Relaxed structures: W2MoSi6

A uniaxial stress strained W2MoSi6 along [100]. Positive strain is tensile. Indices refer to the conventional cell of the ordered crystal (C2/m). On the tetragonal axes of the simpler crystal in which Mo and W aren't told apart, [100] is of the type <101>. The atoms and the rest of the lattice relaxed, so that the only stress is the imposed one.

W2MoSi6 (C2/m), -1.5% uniaxial strain along [100], relaxed in PBEsol (VASP):
{"group": "C2/m", "cell": {"a": 8.324, "b": 3.208, "c": 9.602, "beta": 111.86}, "sites": [["Mo", "2a", 0, 0, 0], ["Si", "4i", 0.1654, 0.5, 0.8887], ["Si", "4i", 0.1654, 0.5, 0.2208], ["Si", "4i", 0.1657, 0.5, 0.5554], ["W", "4i", 0, 0, 0.6669]]}

W2MoSi6 (C2/m), -0.75% uniaxial strain along [100], relaxed in PBEsol (VASP):
{"group": "C2/m", "cell": {"a": 8.387, "b": 3.203, "c": 9.604, "beta": 112.07}, "sites": [["Mo", "2a", 0, 0, 0], ["Si", "4i", 0.1653, 0.5, 0.8887], ["Si", "4i", 0.1654, 0.5, 0.2209], ["Si", "4i", 0.1656, 0.5, 0.5555], ["W", "4i", 0, 0, 0.6669]]}

W2MoSi6 (C2/m), +0.75% uniaxial strain along [100], relaxed in PBEsol (VASP):
{"group": "C2/m", "cell": {"a": 8.514, "b": 3.194, "c": 9.608, "beta": 112.45}, "sites": [["Mo", "2a", 0, 0, 0], ["Si", "4i", 0.165, 0.5, 0.8888], ["Si", "4i", 0.1652, 0.5, 0.221], ["Si", "4i", 0.1654, 0.5, 0.5556], ["W", "4i", 0, 0, 0.3331]]}

W2MoSi6 (C2/m), +1.5% uniaxial strain along [100], relaxed in PBEsol (VASP):
{"group": "C2/m", "cell": {"a": 8.577, "b": 3.19, "c": 9.61, "beta": 112.63}, "sites": [["Mo", "2a", 0, 0, 0], ["Si", "4i", 0.1648, 0.5, 0.8889], ["Si", "4i", 0.1651, 0.5, 0.221], ["Si", "4i", 0.1653, 0.5, 0.5557], ["W", "4i", 0, 0, 0.3331]]}

W2MoSi6 (C2/m), +1.5% uniaxial strain along [100], other dimensions held, relaxed in PBEsol (VASP):
{"group": "C2/m", "cell": {"a": 8.577, "b": 3.198, "c": 9.627, "beta": 112.57}, "sites": [["Mo", "2a", 0, 0, 0], ["Si", "4i", 0.1647, 0.5, 0.8888], ["Si", "4i", 0.1651, 0.5, 0.221], ["Si", "4i", 0.1652, 0.5, 0.5556], ["W", "4i", 0, 0, 0.3331]]}
